Crystal record: Zr7TaCo2Ni2 (Cmm2)

This crystal was modelled from Ta2Ni (I4/mcm) by making a 1 + 1 superlattice of Ni and Co (110) planes, then replacing 87.5% of the Ta by Zr in an ordered pattern.

How was it computed?
We optimised the atoms and lattice with plane-wave r2SCAN in VASP, keeping the symmetry. For comparison we relaxed it with PBEsol (VASP) and the machine-learned potential MACE-MPA-0.

Computing times, on virtual CPUs of a shared AMD EPYC server
Method | k-points | One run
r2SCAN (VASP) | 7×7×4 | not given
r2SCAN (GPAW) | 7×7×4 | 8.8 min on 8 CPUs
PBEsol (VASP) | 7×7×4 | not given
MACE-MPA-0 | n/a | under 1 s on 1 CPU
One run is the wall time to compute the 12-atom cell from scratch, at fixed geometry with those k-points, plus any analysis of its bands, orbitals and charges, which differs between methods.

The properties listed below are for a state with no moment on Co or Ni. The density of states is a broadened average over interpolated bands, and can be 20% or more from the value at the Fermi level itself.

What does the calculation predict?
Property | Method and value
Formation energy (eV/atom) | r2SCAN gives −0.231, PBEsol gives −0.301, MACE-MPA-0 gives −0.276
Volume per atom (Å³) | r2SCAN gives 17.81, PBEsol gives 17.25, MACE-MPA-0 gives 18.09
Bulk modulus (GPa) | MACE-MPA-0 gives 132
Density of states within 0.4 eV of E_F (states/eV per atom) | r2SCAN gives 1.07, PBEsol gives 1.12

It has no band gap in r2SCAN.

What is known of its stability?
At 0 K, MACE-MPA-0 finds no imaginary vibration in a supercell of 48 atoms. Its r2SCAN energy of mixing from Ta4CoNi and Zr4CoNi in the Cmme structure is +12 meV/atom.

Where are the atoms?
The crystal is orthorhombic (Cmm2). Its primitive cell in extended XYZ format, in Å:
12
Lattice="5.2947 0 0 -2.6473 4.4469 0 0 0 9.0764" pbc="T T T"
Co 1.324 0 0.021
Co 3.971 0 0.021
Ni 3.971 0 4.54
Ni 1.324 0 4.54
Zr 2.647 2.223 3.707
Zr 0 2.223 8.333
Zr 0 2.223 5.306
Zr 0 3.714 2.185
Zr 2.647 3.693 6.898
Zr 0 0.733 2.185
Zr 2.647 0.754 6.898
Ta 2.647 2.223 0.747